Relaxed structures: InGa7As8

In InGa7As8, one As atom in 16 (site 5 of 8) was replaced by C, Si or Se. All runs used one cell of 32 atoms, in which the atoms and the lattice relaxed.

C substituting for As (site 5 of 8) in InGa7As8 (P1), 1 in 16, relaxed in PBEsol:
32
Lattice="7.4496 -1.9687 -0.0023 -0.0018 7.869 -0.003 1.004 -1.972 12.221" pbc="T T T"
As 4.195 1.955 0.919
As 4.213 5.914 0.916
As 0.207 1.961 1.448
As 0.205 5.903 1.418
Ga 6.381 -1.975 2.069
Ga 6.374 1.967 2.066
Ga 2.393 5.913 2.548
Ga 2.366 1.955 2.62
As 2.477 3.972 4.017
As 2.563 -0.038 4.052
As 6.089 -2.013 4.466
As 6.049 2.004 4.468
Ga 4.69 3.943 5.024
Ga 4.811 -0.017 5.068
Ga 0.752 -0.301 5.773
Ga 0.71 4.236 5.772
As 0.864 1.972 6.883
C 0.837 5.899 6.922
As 4.582 4.017 7.433
As 4.542 -0.088 7.468
In 2.783 5.886 7.958
In 3.13 1.981 8.127
Ga 6.879 3.952 8.353
Ga 6.681 -0.025 8.666
As 6.868 -2.042 10.021
As 6.824 2.029 9.989
As 2.814 -1.98 10.594
As 2.817 1.966 10.695
Ga 1.499 3.943 11.233
Ga 1.535 -0.023 11.266
Ga 5.03 -1.989 11.662
Ga 5.043 1.977 11.706

Si substituting for As (site 5 of 8) in InGa7As8 (P1), 1 in 16, relaxed in PBEsol:
32
Lattice="7.4839 -1.9998 0.0069 0.0041 8.0143 -0.0018 1.0231 -2.0058 12.3858" pbc="T T T"
As 4.223 2.01 0.922
As 4.225 6.011 0.919
As 0.2 2.004 1.456
As 0.207 6.007 1.461
Ga 6.402 2.007 2.065
Ga 6.407 6.013 2.061
Ga 2.404 2.006 2.582
Ga 2.411 6.01 2.597
As 2.57 0.01 4.011
As 2.577 3.999 4.012
As 6.046 -1.996 4.465
As 6.05 1.997 4.469
Ga 4.78 0.002 5.117
Ga 4.792 4.009 5.118
Ga 0.721 -0.058 5.652
Ga 0.725 4.057 5.651
As 0.892 2 6.993
Si 0.872 6.007 7.012
As 4.613 -0.021 7.553
As 4.623 4.031 7.554
In 3.171 2.01 8.24
In 3.089 6.01 8.231
Ga 6.72 0.004 8.798
Ga 6.756 4.008 8.775
As 6.864 -2.007 10.226
As 6.866 2.013 10.227
As 2.842 -2.006 10.836
As 2.826 2.002 10.829
Ga 1.546 -0.007 11.42
Ga 1.551 4.012 11.425
Ga 5.054 -2 11.906
Ga 5.048 2.001 11.896

Se substituting for As (site 5 of 8) in InGa7As8 (P1), 1 in 16, relaxed in PBEsol:
32
Lattice="7.4919 -2.0346 -0.0035 -0.0017 8.132 0.0067 1.0117 -2.023 12.3516" pbc="T T T"
As 4.224 2.032 0.895
As 4.226 6.099 0.908
As 0.186 2.034 1.477
As 0.174 6.099 1.472
Ga 6.417 -2.031 2.035
Ga 6.409 2.028 2.036
Ga 2.403 2.038 2.574
Ga 2.393 6.101 2.567
As 2.595 -0.001 3.967
As 2.604 4.07 3.975
As 6.047 -2.023 4.446
As 6.042 2.025 4.449
Ga 4.805 0 5.074
Ga 4.824 4.068 5.073
Ga 0.733 0.101 5.566
Ga 0.732 3.982 5.566
As 0.888 2.042 7.031
Se 0.881 6.102 6.995
As 4.562 0.014 7.5
As 4.586 4.06 7.507
In 3.23 -2.033 8.3
In 3.174 2.041 8.269
Ga 6.656 0.006 8.764
Ga 6.629 4.078 8.844
As 6.869 -2.012 10.182
As 6.863 2.027 10.178
As 2.806 2.046 10.841
As 2.786 -2.028 10.853
Ga 1.539 0.018 11.412
Ga 1.529 4.065 11.408
Ga 5.045 -2.028 11.866
Ga 5.046 2.051 11.87
